Relaxed structures: ScGaO3

In ScGaO3, every Ga atom was replaced by Al or In. Each began in the structure of ScGaO3, and the atoms and the lattice relaxed within its symmetry.

ScGaO3 (P63/mmc), unstable to distortion according to a learned potential, relaxed in LDA (our DFT code):
{"group": "P6_3/mmc", "cell": {"a": 3.253, "c": 11.597}, "sites": [["Ga", "2c", "1/3", "2/3", 0.25], ["O", "2b", 0, 0, 0.25], ["O", "4f", "1/3", "2/3", 0.0835], ["Sc", "2a", 0, 0, 0]]}

ScAlO3 (P63/mmc), relaxed in PBEsol (VASP):
{"group": "P6_3/mmc", "cell": {"a": 3.222, "c": 11.506}, "sites": [["Al", "2c", "1/3", "2/3", 0.25], ["O", "2b", 0, 0, 0.25], ["O", "4f", "1/3", "2/3", 0.0877], ["Sc", "2a", 0, 0, 0]]}

ScAlO3 (P63/mmc), relaxed in LDA (our DFT code):
{"group": "P6_3/mmc", "cell": {"a": 3.19, "c": 11.374}, "sites": [["Al", "2c", "1/3", "2/3", 0.25], ["O", "2b", 0, 0, 0.25], ["O", "4f", "1/3", "2/3", 0.0875], ["Sc", "2a", 0, 0, 0]]}

ScInO3 (P63/mmc), unstable to distortion according to a learned potential, relaxed in r2SCAN (our DFT code):
{"group": "P6_3/mmc", "cell": {"a": 3.483, "c": 12.295}, "sites": [["In", "2c", "1/3", "2/3", 0.25], ["O", "2b", 0, 0, 0.25], ["O", "4f", "1/3", "2/3", 0.0749], ["Sc", "2a", 0, 0, 0]]}

ScInO3 (P63/mmc), unstable to distortion according to a learned potential, relaxed in LDA (our DFT code):
{"group": "P6_3/mmc", "cell": {"a": 3.449, "c": 12.083}, "sites": [["In", "2c", "1/3", "2/3", 0.25], ["O", "2b", 0, 0, 0.25], ["O", "4f", "1/3", "2/3", 0.074], ["Sc", "2a", 0, 0, 0]]}

ScInO3 (P63/mmc), held on the lattice of ScGaO3, relaxed in r2SCAN (our DFT code):
{"group": "P6_3/mmc", "cell": {"a": 3.286, "c": 11.755}, "sites": [["In", "2c", "1/3", "2/3", 0.25], ["O", "2b", 0, 0, 0.25], ["O", "4f", "1/3", "2/3", 0.0752], ["Sc", "2a", 0, 0, 0]]}

ScInO3 (P63/mmc), held on the lattice of ScGaO3, relaxed in LDA (our DFT code):
{"group": "P6_3/mmc", "cell": {"a": 3.253, "c": 11.597}, "sites": [["In", "2c", "1/3", "2/3", 0.25], ["O", "2b", 0, 0, 0.25], ["O", "4f", "1/3", "2/3", 0.0744], ["Sc", "2a", 0, 0, 0]]}
